Relaxed structures: Ba2ZrTiO6

In Ba2ZrTiO6, every O atom was replaced by S or Se. Each began in the structure of Ba2ZrTiO6, and the atoms and the lattice relaxed within its symmetry.

Ba2ZrTiS6 (Fm-3m), unstable to distortion according to a learned potential, relaxed in LDA (GPAW):
{"group": "Fm-3m", "cell": {"a": 9.653}, "sites": [["Ba", "8c", 0.25, 0.25, 0.25], ["S", "24e", 0, 0, 0.2443], ["Ti", "4a", 0, 0, 0], ["Zr", "4b", 0, 0, 0.5]]}

Ba2ZrTiS6 (Fm-3m), unstable to distortion according to a learned potential, relaxed in TM (VASP):
{"group": "Fm-3m", "cell": {"a": 9.797}, "sites": [["Ba", "8c", 0.25, 0.25, 0.25], ["S", "24e", 0, 0, 0.2556], ["Ti", "4b", 0, 0, 0.5], ["Zr", "4a", 0, 0, 0]]}

Ba2ZrTiSe6 (Fm-3m), unstable to distortion according to a learned potential, relaxed in LDA (GPAW):
{"group": "Fm-3m", "cell": {"a": 10.092}, "sites": [["Ba", "8c", 0.25, 0.25, 0.25], ["Se", "24e", 0, 0, 0.2447], ["Ti", "4a", 0, 0, 0], ["Zr", "4b", 0, 0, 0.5]]}

Ba2ZrTiSe6 (Fm-3m), unstable to distortion according to a learned potential, relaxed in TM (VASP):
{"group": "Fm-3m", "cell": {"a": 10.245}, "sites": [["Ba", "8c", 0.25, 0.25, 0.25], ["Se", "24e", 0, 0, 0.2448], ["Ti", "4a", 0, 0, 0], ["Zr", "4b", 0, 0, 0.5]]}
